Computed properties of CdSr4O5 (C2/m)

This crystal was derived from BaSr4O5 (C2/m) by replacing Ba by Cd.

Method
We optimised the atoms and lattice with plane-wave r2SCAN in VASP, keeping the symmetry. We then ran the hybrid HSE06 (VASP) on the result. For comparison we relaxed it with PBEsol (VASP) and the machine-learned potential PET-MAD-S 1.6.

Computing times, on virtual CPUs of a shared Intel Xeon server
Method | k-points | One run
r2SCAN (VASP) | 7×7×7 | 2.7 min on 6 CPUs
PBEsol (VASP) | 7×7×7 | 4.3 min on 2 CPUs
HSE06 (VASP) | 4×4×4 | 15 min on 16 CPUs
PET-MAD-S 1.6 | n/a | under 1 s on 1 CPU
One run is the wall time to compute the 10-atom cell from scratch, at fixed geometry with those k-points, plus any analysis of its bands, orbitals and charges, which differs between methods.

Structure
The crystal is monoclinic, C2/m (No. 12), with a = 11.865 Å, b = 3.598 Å, c = 8.776 Å, β = 119.1°. Its sites are O 2c (0, 0, 1/2), 4i (0.1999, 0, 0.296), 4i (0.4047, 0, 0.094); Sr 4i (0.7973, 0, 0.196), 4i (0.5978, 0, 0.391); Cd 2a (0, 0, 0). Sr has 6 O at 2.50 to 2.63 Å; Cd has 6 O at 2.47 to 2.52 Å.

Properties
Property | Method and value
Band gap (eV) | r2SCAN gives 2.99, HSE06 gives 3.89, PBEsol gives 2.42
Formation energy (eV/atom) | r2SCAN gives −2.649, PBEsol gives −2.473
Volume per atom (Å³) | r2SCAN gives 16.37, PBEsol gives 16.06, PET-MAD-S 1.6 gives 16.27
Bulk modulus (GPa) | PET-MAD-S 1.6 gives 94
Harmonic-mean electron mass (m_e) | r2SCAN gives 0.401, PBEsol gives 0.363

In r2SCAN the gap is indirect; the valence edge is mainly O p; the conduction edge is mainly Cd s, O p and O s.

Stability
At 0 K, PET-MAD-S 1.6 finds no imaginary vibration in a supercell of 40 atoms.